Crystal record: CuHfTiBi3 (Pmm2)

This crystal was modelled from CuHfTiSb3 (Pmm2; itself made from CuTi2Sb3 by substitution) by replacing Sb by Bi.

VASP relaxed the cell in PBEsol, with PBE PAW potentials (Ti_sv, Cu, Hf_pv, Bi_d), a 500 eV cutoff, Gaussian smearing of 0.1 eV. A copy was also relaxed with the machine-learned potential PET-OMat-S.

Computing times, on virtual CPUs of a shared server
Method | k-points | One run
PBEsol (VASP) | 11×11×5 | 3.5 min on 2 CPUs
r2SCAN (VASP) | 11×11×5 | 4.9 min on 4 CPUs
PET-OMat-S | n/a | under 1 s on 1 CPU
One run is the wall time to compute the 6-atom cell from scratch, at fixed geometry with those k-points, plus any analysis of its bands, orbitals and charges, which differs between methods.

The density of states is a broadened average over interpolated bands, and can be 20% or more from the value at the Fermi level itself.

The crystal is orthorhombic (Pmm2). Its primitive cell in POSCAR format:
CuHfTiBi3
1.0
3.8714 0 0
0 3.9895 0
0 0 8.5001
Ti Cu Bi Hf
1 1 3 1
Direct
0 0.5 0.7393
0 0 0.9848
0.5 0 0.6379
0 0.5 0.3832
0.5 0.5 0.9959
0.5 0 0.259

At 0 K, PET-OMat-S finds no imaginary vibration in a supercell of 24 atoms.

Property | PBEsol | PET-OMat-S
Formation energy (eV/atom) | −0.092 | 0.004
Volume per atom (Å³) | 21.88 | 22.93
Bulk modulus (GPa) | n/a | 73
Density of states at E_F (states/eV per atom) | 0.71 | n/a

It has no band gap in PBEsol, and the states at the Fermi level are mainly Ti d and Hf d.